Relaxed structures: Ca3SeC3

Films of Ca3SeC3 with (11-20) faces were cut to different thicknesses. Each has the bulk's composition, and bare surfaces. Indices refer to the conventional cell of the ordered crystal (P-6m2). The in-plane lattice was held at the bulk's, and all atoms relaxed.

Ca3SeC3 (P-6m2), relaxed in r2SCAN+D3(BJ)-ATM:
{"group": "P-6m2", "cell": {"a": 4.059, "c": 9.192}, "sites": [["C", "1e", "2/3", "1/3", 0], ["C", "2i", "2/3", "1/3", 0.1445], ["Ca", "1a", 0, 0, 0], ["Ca", "2h", "1/3", "2/3", 0.3052], ["Se", "1b", 0, 0, 0.5]]}

The (11-20) surface of Ca3SeC3 (P-6m2), 4.0 Å film, relaxed in HSE06:
14
Lattice="9.2397 0 0 0 7.0656 0 0 0 15.0184" pbc="T T F"
Se 4.62 2.989 6.147
Ca 0 3.893 6.222
C 0 6.164 6.803
C 1.31 6.078 6.91
C 7.93 6.078 6.91
Ca 2.841 0.941 7.099
Ca 6.399 0.941 7.099
Ca 2.841 4.474 7.92
Ca 6.399 4.474 7.92
C 1.31 2.546 8.108
C 7.93 2.546 8.108
C 0 2.631 8.215
Ca 0 0.36 8.796
Se 4.62 6.522 8.871

The (11-20) surface of Ca3SeC3 (P-6m2), 4.0 Å film, relaxed in PBEsol:
14
Lattice="9.1601 0 0 0 6.9918 0 0 0 15.0184" pbc="T T F"
Se 4.58 2.982 6.148
Ca 0 3.838 6.233
C 0 6.101 6.792
C 1.317 6.007 6.909
C 7.843 6.007 6.909
Ca 2.83 0.934 7.091
Ca 6.33 0.934 7.091
Ca 2.83 4.429 7.928
Ca 6.33 4.429 7.928
C 1.317 2.511 8.109
C 7.843 2.511 8.109
C 0 2.605 8.226
Ca 0 0.342 8.786
Se 4.58 6.478 8.87

The (11-20) surface of Ca3SeC3 (P-6m2), 4.0 Å film, relaxed in r2SCAN:
14
Lattice="9.2363 0 0 0 7.0601 0 0 0 15.0184" pbc="T T F"
Se 4.618 2.996 6.149
Ca 0 3.885 6.214
C 0 6.159 6.801
C 1.313 6.071 6.91
C 7.923 6.071 6.91
Ca 2.844 0.941 7.096
Ca 6.392 0.941 7.096
Ca 2.844 4.471 7.922
Ca 6.392 4.471 7.922
C 1.313 2.541 8.108
C 7.923 2.541 8.108
C 0 2.629 8.218
Ca 0 0.355 8.804
Se 4.618 6.526 8.87

The (11-20) surface of Ca3SeC3 (P-6m2), 4.0 Å film, relaxed in r2SCAN+D3(BJ)-ATM:
14
Lattice="9.1902 0 0 0 7.0318 0 0 0 15.0184" pbc="T T F"
Se 4.595 2.996 6.135
Ca 0 3.858 6.212
C 0 6.135 6.79
C 1.312 6.044 6.901
C 7.878 6.044 6.901
Ca 2.834 0.939 7.09
Ca 6.356 0.939 7.09
Ca 2.834 4.455 7.928
Ca 6.356 4.455 7.928
C 1.312 2.528 8.118
C 7.878 2.528 8.118
C 0 2.619 8.228
Ca 0 0.342 8.806
Se 4.595 6.512 8.884

The (11-20) surface of Ca3SeC3 (P-6m2), 6.1 Å film, relaxed in HSE06:
21
Lattice="9.2397 0 0 0 7.0656 0 0 0 17.0369" pbc="T T F"
Se 4.62 3.119 6.34
C 0 6.178 6.39
Ca 0 3.896 6.455
C 1.311 6.059 6.568
C 7.929 6.059 6.568
Ca 2.771 0.98 6.724
Ca 6.469 0.98 6.724
C 0 2.441 8.518
C 1.323 2.429 8.518
C 7.917 2.429 8.518
Ca 2.83 4.543 8.518
Ca 6.409 4.543 8.518
Se 4.62 6.794 8.518
Ca 0 7.065 8.518
Ca 2.771 0.98 10.313
Ca 6.469 0.98 10.313
C 1.311 6.059 10.469
C 7.929 6.059 10.469
Ca 0 3.896 10.582
C 0 6.178 10.647
Se 4.62 3.119 10.697

The (11-20) surface of Ca3SeC3 (P-6m2), 6.1 Å film, relaxed in PBEsol:
21
Lattice="9.1601 0 0 0 6.9918 0 0 0 17.0369" pbc="T T F"
Se 4.58 3.11 6.377
C 0 6.103 6.406
Ca 0 3.835 6.47
C 1.318 5.976 6.599
C 7.842 5.976 6.599
Ca 2.748 0.985 6.744
Ca 6.412 0.985 6.744
C 0 2.41 8.518
C 1.331 2.392 8.518
C 7.829 2.392 8.518
Ca 2.801 4.518 8.518
Ca 6.359 4.518 8.518
Se 4.58 6.743 8.518
Ca 0 6.987 8.518
Ca 2.748 0.985 10.293
Ca 6.412 0.985 10.293
C 1.318 5.976 10.438
C 7.842 5.976 10.438
Ca 0 3.835 10.567
C 0 6.103 10.631
Se 4.58 3.11 10.66

The (11-20) surface of Ca3SeC3 (P-6m2), 6.1 Å film, relaxed in r2SCAN:
21
Lattice="9.2363 0 0 0 7.0601 0 0 0 17.0369" pbc="T T F"
Se 4.618 3.127 6.352
Ca 0 3.88 6.445
C 0 6.167 6.394
C 1.315 6.045 6.577
C 7.921 6.045 6.577
Ca 2.77 0.986 6.727
Ca 6.466 0.986 6.727
Ca 0 0.006 8.518
C 0 2.44 8.518
C 1.327 2.423 8.518
C 7.909 2.423 8.518
Ca 2.825 4.551 8.518
Ca 6.411 4.551 8.518
Se 4.618 6.798 8.518
Ca 2.77 0.986 10.31
Ca 6.466 0.986 10.31
C 1.315 6.045 10.46
C 7.921 6.045 10.46
Ca 0 3.88 10.592
C 0 6.167 10.643
Se 4.618 3.127 10.685

The (11-20) surface of Ca3SeC3 (P-6m2), 6.1 Å film, relaxed in r2SCAN+D3(BJ)-ATM:
21
Lattice="9.1902 0 0 0 7.0318 0 0 0 17.0369" pbc="T T F"
Se 4.595 3.131 6.352
Ca 0 3.854 6.442
C 0 6.138 6.394
C 1.314 6.015 6.578
C 7.876 6.015 6.578
Ca 2.757 0.987 6.727
Ca 6.433 0.987 6.727
C 0 2.428 8.518
C 1.326 2.409 8.518
C 7.864 2.409 8.518
Ca 2.811 4.537 8.518
Ca 6.38 4.537 8.518
Se 4.595 6.779 8.518
Ca 0 7.03 8.518
Ca 2.757 0.987 10.309
Ca 6.433 0.987 10.309
C 1.314 6.015 10.458
C 7.876 6.015 10.458
Ca 0 3.854 10.595
C 0 6.138 10.643
Se 4.595 3.131 10.685

The (11-20) surface of Ca3SeC3 (P-6m2), 8.1 Å film, relaxed in HSE06:
28
Lattice="9.2397 0 0 0 7.0656 0 0 0 19.0553" pbc="T T F"
Se 4.62 3.086 6.065
Ca 0 3.93 6.187
C 0 6.169 6.69
C 1.312 6.043 6.8
C 7.928 6.043 6.8
Ca 2.792 0.979 6.871
Ca 6.448 0.979 6.871
Ca 2.894 4.506 8.043
Ca 6.345 4.506 8.043
C 0 2.464 8.092
C 1.315 2.508 8.124
C 7.925 2.508 8.124
Se 4.62 6.816 8.703
Ca 0 0.1 8.83
Ca 0 3.632 10.225
Se 4.62 3.283 10.352
C 1.315 6.041 10.931
C 7.925 6.041 10.931
Ca 2.894 0.973 11.012
Ca 6.345 0.973 11.012
C 0 5.996 10.964
Ca 2.792 4.511 12.184
Ca 6.448 4.511 12.184
C 1.312 2.51 12.255
C 7.928 2.51 12.255
C 0 2.636 12.365
Ca 0 0.398 12.868
Se 4.62 6.619 12.99

The (11-20) surface of Ca3SeC3 (P-6m2), 8.1 Å film, relaxed in PBEsol:
28
Lattice="9.1601 0 0 0 6.9918 0 0 0 19.0553" pbc="T T F"
Se 4.58 3.082 6.12
Ca 0 3.877 6.226
C 0 6.107 6.701
C 1.319 5.972 6.824
C 7.841 5.972 6.824
Ca 2.779 0.972 6.886
Ca 6.381 0.972 6.886
C 0 2.424 8.119
Ca 2.872 4.47 8.089
Ca 6.288 4.47 8.089
C 1.324 2.468 8.158
C 7.836 2.468 8.158
Se 4.58 6.765 8.719
Ca 0 0.088 8.83
Ca 0 3.584 10.226
Se 4.58 3.269 10.337
C 0 5.919 10.937
C 1.324 5.964 10.898
C 7.836 5.964 10.898
Ca 2.872 0.974 10.966
Ca 6.288 0.974 10.966
C 1.319 2.476 12.232
C 7.841 2.476 12.232
Ca 2.779 4.468 12.169
Ca 6.381 4.468 12.169
C 0 2.611 12.354
Ca 0 0.381 12.829
Se 4.58 6.578 12.936

The (11-20) surface of Ca3SeC3 (P-6m2), 8.1 Å film, relaxed in r2SCAN:
28
Lattice="9.2363 0 0 0 7.0601 0 0 0 19.0553" pbc="T T F"
Se 4.618 3.098 6.086
Ca 0 3.919 6.187
C 0 6.16 6.693
C 1.316 6.033 6.807
C 7.921 6.033 6.807
Ca 2.794 0.979 6.868
Ca 6.443 0.979 6.868
C 0 2.457 8.1
C 1.319 2.5 8.137
C 7.917 2.5 8.137
Ca 2.894 4.508 8.065
Ca 6.342 4.508 8.065
Se 4.618 6.822 8.7
Ca 0 0.102 8.83
Ca 0 3.632 10.225
Se 4.618 3.292 10.355
C 1.319 6.03 10.919
C 7.917 6.03 10.919
Ca 2.894 0.978 10.991
Ca 6.342 0.978 10.991
C 0 5.987 10.955
C 1.316 2.503 12.248
C 7.921 2.503 12.248
Ca 2.794 4.509 12.187
Ca 6.443 4.509 12.187
C 0 2.63 12.363
Ca 0 0.389 12.868
Se 4.618 6.628 12.969

The (11-20) surface of Ca3SeC3 (P-6m2), 8.1 Å film, relaxed in r2SCAN+D3(BJ)-ATM:
28
Lattice="9.1902 0 0 0 7.0318 0 0 0 19.0553" pbc="T T F"
Se 4.595 3.102 6.096
Ca 0 3.893 6.194
C 0 6.136 6.684
C 1.315 6.006 6.801
C 7.876 6.006 6.801
Ca 2.783 0.978 6.867
Ca 6.407 0.978 6.867
C 0 2.442 8.115
Ca 2.878 4.497 8.086
Ca 6.312 4.497 8.086
C 1.319 2.482 8.156
C 7.871 2.482 8.156
Se 4.595 6.805 8.707
Ca 0 0.092 8.822
Ca 0 3.608 10.233
Se 4.595 3.289 10.349
C 0 5.958 10.94
C 1.319 5.998 10.9
C 7.871 5.998 10.9
Ca 2.878 0.981 10.969
Ca 6.312 0.981 10.969
Ca 2.783 4.494 12.188
Ca 6.407 4.494 12.188
C 1.315 2.491 12.254
C 7.876 2.491 12.254
C 0 2.62 12.371
Ca 0 0.377 12.861
Se 4.595 6.618 12.959

The (11-20) surface of Ca3SeC3 (P-6m2), 10.1 Å film, relaxed in HSE06:
35
Lattice="9.2397 0 0 0 7.0656 0 0 0 21.0738" pbc="T T F"
Se 4.62 3.172 6.264
Ca 0 3.898 6.359
C 0 6.18 6.45
C 1.311 6.059 6.62
C 7.929 6.059 6.62
Ca 2.778 1.024 6.759
Ca 6.462 1.024 6.759
C 0 2.423 8.355
C 1.322 2.412 8.388
C 7.918 2.412 8.388
Ca 2.815 4.611 8.35
Ca 6.425 4.611 8.35
Ca 0 0.016 8.566
Se 4.62 6.904 8.56
Ca 2.829 1.1 10.537
Ca 6.41 1.1 10.537
Se 4.62 3.431 10.537
Ca 0 3.509 10.537
C 0 5.853 10.537
C 1.325 5.878 10.537
C 7.914 5.878 10.537
Ca 0 0.016 12.508
Se 4.62 6.904 12.514
C 0 2.423 12.719
C 1.322 2.412 12.686
C 7.918 2.412 12.686
Ca 2.815 4.611 12.724
Ca 6.425 4.611 12.724
Ca 2.778 1.024 14.315
Ca 6.462 1.024 14.315
C 1.311 6.059 14.454
C 7.929 6.059 14.454
C 0 6.18 14.624
Ca 0 3.898 14.714
Se 4.62 3.172 14.81

The (11-20) surface of Ca3SeC3 (P-6m2), 10.1 Å film, relaxed in PBEsol:
35
Lattice="9.1601 0 0 0 6.9918 0 0 0 21.0738" pbc="T T F"
Se 4.58 3.16 6.332
Ca 0 3.846 6.402
C 0 6.116 6.483
C 1.317 5.985 6.668
C 7.843 5.985 6.668
Ca 2.762 1.019 6.8
Ca 6.398 1.019 6.8
C 0 2.391 8.38
C 1.331 2.378 8.42
C 7.829 2.378 8.42
Ca 2.793 4.574 8.387
Ca 6.367 4.574 8.387
Ca 0 0.01 8.59
Se 4.58 6.844 8.594
Ca 2.8 1.109 10.537
Ca 6.36 1.109 10.537
Se 4.58 3.412 10.537
Ca 0 3.457 10.537
C 0 5.773 10.537
C 1.335 5.799 10.537
C 7.825 5.799 10.537
Ca 0 0.01 12.483
Se 4.58 6.844 12.48
C 0 2.391 12.693
C 1.331 2.378 12.653
C 7.829 2.378 12.653
Ca 2.793 4.574 12.687
Ca 6.367 4.574 12.687
Ca 2.762 1.019 14.274
Ca 6.398 1.019 14.274
C 1.317 5.985 14.406
C 7.843 5.985 14.406
C 0 6.116 14.591
Se 4.58 3.16 14.742
Ca 0 3.846 14.672

The (11-20) surface of Ca3SeC3 (P-6m2), 10.1 Å film, relaxed in r2SCAN:
35
Lattice="9.2363 0 0 0 7.0601 0 0 0 21.0738" pbc="T T F"
Se 4.618 3.18 6.282
Ca 0 3.885 6.354
C 0 6.173 6.454
C 1.315 6.048 6.629
C 7.922 6.048 6.629
Ca 2.779 1.026 6.763
Ca 6.457 1.026 6.763
C 0 2.42 8.359
C 1.326 2.407 8.396
C 7.91 2.407 8.396
Ca 2.814 4.613 8.359
Ca 6.422 4.613 8.359
Ca 0 0.018 8.572
Se 4.618 6.905 8.563
Ca 2.829 1.109 10.537
Ca 6.408 1.109 10.537
Se 4.618 3.434 10.537
Ca 0 3.5 10.537
C 0 5.84 10.537
C 1.33 5.865 10.537
C 7.906 5.865 10.537
Ca 0 0.018 12.502
Se 4.618 6.905 12.511
C 0 2.42 12.715
C 1.326 2.407 12.678
C 7.91 2.407 12.678
Ca 2.814 4.613 12.715
Ca 6.422 4.613 12.715
Ca 2.779 1.026 14.311
Ca 6.457 1.026 14.311
C 1.315 6.048 14.444
C 7.922 6.048 14.444
C 0 6.173 14.62
Ca 0 3.885 14.719
Se 4.618 3.18 14.792

The (11-20) surface of Ca3SeC3 (P-6m2), 10.1 Å film, relaxed in r2SCAN+D3(BJ)-ATM:
35
Lattice="9.1902 0 0 0 7.0318 0 0 0 21.0738" pbc="T T F"
Se 4.595 3.181 6.292
Ca 0 3.863 6.361
C 0 6.147 6.46
C 1.314 6.021 6.636
C 7.876 6.021 6.636
Ca 2.768 1.024 6.771
Ca 6.422 1.024 6.771
C 0 2.407 8.367
C 1.325 2.393 8.408
C 7.865 2.393 8.408
Ca 2.801 4.597 8.372
Ca 6.389 4.597 8.372
Ca 0 0.013 8.577
Se 4.595 6.883 8.576
Ca 2.81 1.112 10.537
Ca 6.381 1.112 10.537
Se 4.595 3.427 10.537
Ca 0 3.48 10.537
C 0 5.811 10.537
C 1.329 5.835 10.537
C 7.861 5.835 10.537
Ca 0 0.013 12.497
Se 4.595 6.883 12.498
C 0 2.407 12.706
C 1.325 2.393 12.666
C 7.865 2.393 12.666
Ca 2.801 4.597 12.701
Ca 6.389 4.597 12.701
Ca 2.768 1.024 14.303
Ca 6.422 1.024 14.303
C 1.314 6.021 14.438
C 7.876 6.021 14.438
C 0 6.147 14.614
Ca 0 3.863 14.713
Se 4.595 3.181 14.782
